Relaxed structures: Ti3Pd2

Films of Ti3Pd2 with (101) faces were cut to different thicknesses. Each has the bulk's composition, and bare surfaces. Indices refer to the conventional cell of the ordered crystal (P4/mmm). On the cubic axes of the simpler crystal in which Ti and Pd aren't told apart, (101) is of the type {551}. The in-plane lattice was held at the bulk's, and all atoms relaxed.

Ti3Pd2 (P4/mmm), spin-polarized, relaxed in PBEsol:
{"group": "P4/mmm", "cell": {"a": 2.825, "c": 19.171}, "sites": [["Pd", "2h", 0.5, 0.5, 0.0986], ["Pd", "2h", 0.5, 0.5, 0.2957], ["Ti", "1a", 0, 0, 0], ["Ti", "1d", 0.5, 0.5, 0.5], ["Ti", "2g", 0, 0, 0.1979], ["Ti", "2g", 0, 0, 0.3952]]}

The (101) surface of Ti3Pd2 (P4/mmm), 5.6 Å film, spin-polarized, relaxed in PBEsol:
20
Lattice="19.378 0 0 0 2.8247 0 0 0 18.0378" pbc="T T F"
Ti 11.424 0 6.569
Pd 2.242 1.412 6.563
Ti 15.62 0 6.988
Pd 5.072 1.412 7.228
Ti 0.303 0 7.605
Pd 13.436 1.412 7.588
Ti 9.499 1.412 7.848
Pd 17.468 1.412 8.227
Ti 3.25 0 8.553
Ti 6.691 0 8.772
Ti 11.452 0 9.266
Ti 14.892 0 9.485
Pd 0.675 1.412 9.811
Ti 8.644 1.412 10.19
Ti 17.839 0 10.433
Pd 4.707 1.412 10.45
Pd 13.071 1.412 10.81
Ti 2.523 0 11.05
Ti 6.719 0 11.469
Pd 15.901 1.412 11.475

The (101) surface of Ti3Pd2 (P4/mmm), 8.4 Å film, spin-polarized, relaxed in PBEsol:
30
Lattice="19.378 0 0 0 2.8247 0 0 0 20.8323" pbc="T T F"
Ti 11.217 0 6.437
Ti 15.371 0 6.875
Pd 2.17 1.412 6.932
Pd 5.428 1.412 7.224
Ti 8.848 1.412 7.582
Pd 13.184 1.412 7.558
Ti 0.044 0 7.893
Pd 17.127 1.412 8.422
Ti 3.642 0 8.573
Ti 6.802 0 8.973
Ti 10.848 0 8.952
Ti 14.858 0 9.331
Pd 1.488 1.412 9.657
Pd 12.749 1.412 10.328
Ti 18.555 0 10.416
Ti 8.866 1.412 10.416
Pd 4.982 1.412 10.504
Pd 16.243 1.412 11.175
Ti 2.873 0 11.501
Ti 6.883 0 11.88
Ti 10.929 0 11.859
Ti 14.089 0 12.26
Pd 0.605 1.412 12.411
Ti 17.687 0 12.939
Pd 4.547 1.412 13.274
Ti 8.883 1.412 13.251
Pd 12.303 1.412 13.608
Pd 15.561 1.412 13.901
Ti 2.36 0 13.958
Ti 6.514 0 14.396

The (101) surface of Ti3Pd2 (P4/mmm), 11.2 Å film, spin-polarized, relaxed in PBEsol:
40
Lattice="19.378 0 0 0 2.8247 0 0 0 23.6268" pbc="T T F"
Pd 2.233 1.412 6.454
Ti 11.48 0 6.708
Pd 5.878 1.412 6.911
Ti 15.456 0 7.253
Ti 0.264 0 7.643
Ti 9.047 1.412 7.666
Ti 3.866 0 7.955
Pd 13.331 1.412 7.986
Pd 17.388 1.412 8.413
Ti 6.841 0 8.867
Ti 10.966 0 9.186
Pd 1.91 1.412 9.295
Ti 15.134 0 9.684
Pd 4.642 1.412 10.108
Ti 18.976 0 10.193
Ti 8.747 1.412 10.427
Pd 12.874 1.412 10.695
Pd 16.933 1.412 11.296
Ti 2.673 0 11.414
Ti 6.5 0 11.625
Ti 10.819 0 12.002
Ti 14.647 0 12.213
Pd 0.386 1.412 12.331
Pd 4.445 1.412 12.932
Ti 8.572 1.412 13.2
Ti 17.721 0 13.433
Pd 12.677 1.412 13.519
Ti 2.185 0 13.943
Pd 15.41 1.412 14.332
Ti 6.353 0 14.441
Ti 10.478 0 14.759
Pd 19.309 1.412 15.214
Pd 3.989 1.412 15.641
Ti 13.453 0 15.672
Ti 17.055 0 15.984
Ti 8.272 1.412 15.961
Ti 1.863 0 16.374
Pd 11.441 1.412 16.716
Ti 5.839 0 16.919
Pd 15.086 1.412 17.172
